CsAlCl2Br2 (R3m)

CsAlCl2Br2 was built from RbYCl2Br2 (R3m; itself made from BaCl2 by substitution) by replacing Rb by Cs, then replacing Y by Al.

Method
We optimised the atoms and lattice with plane-wave r2SCAN in VASP, keeping the symmetry. We then ran the hybrid HSE06@PBE (GPAW) on the result. For comparison we relaxed it with PBEsol (GPAW).

Computing times, on virtual CPUs of a shared Intel Xeon server
Method | k-points | One run
r2SCAN (VASP) | 6×6×6 | not given
r2SCAN (GPAW) | 6×6×6 | 4.5 min on 4 CPUs
PBEsol (GPAW) | 6×6×6 | 2.6 min on 2 CPUs
LAK (VASP) | 6×6×6 | not given
HSE06@PBE (GPAW) | 3×3×3 | 85 s on 2 CPUs
One run is the wall time to compute the 6-atom cell from scratch, at fixed geometry with those k-points, plus any analysis of its bands, orbitals and charges, which differs between methods.

A machine-learned potential finds that this structure, once disturbed, distorts and gains at least 467 meV per atom. The formation energy's elemental references include the Br2 molecule.

Structure
data_CsAlCl2Br2
_symmetry_space_group_name_H-M 'R3m'
_symmetry_Int_Tables_number 160
_cell_length_a 5.224
_cell_length_b 5.224
_cell_length_c 23.455
_cell_angle_alpha 90
_cell_angle_beta 90
_cell_angle_gamma 120
loop_
_atom_site_label
_atom_site_fract_x
_atom_site_fract_y
_atom_site_fract_z
Cl1 0 0 0.1618
Cl2 0 0 0.5944
Br1 0 0 0.4043
Br2 0 0 0.8406
Cs1 0 0 0.9962
Al1 0 0 0.5027

Stability
At 0 K, the machine-learned potential MACE-MPA-0 finds it unstable, with imaginary vibration at the zone centre (down to 253i cm⁻¹).

Properties
Property | r2SCAN | HSE06@PBE | PBEsol
Band gap (eV) | 1.29 | 1.80 | 0.80
Formation energy (eV/atom) | −1.412 | n/a | −1.303
Volume per atom (Å³) | 30.79 | n/a | 29.68
Harmonic-mean electron mass (m_e) | 0.398 | n/a | n/a
Harmonic-mean hole mass (m_e) | 1.08 | n/a | n/a

In r2SCAN the gap is indirect; the valence edge is mainly Cl p and Br p.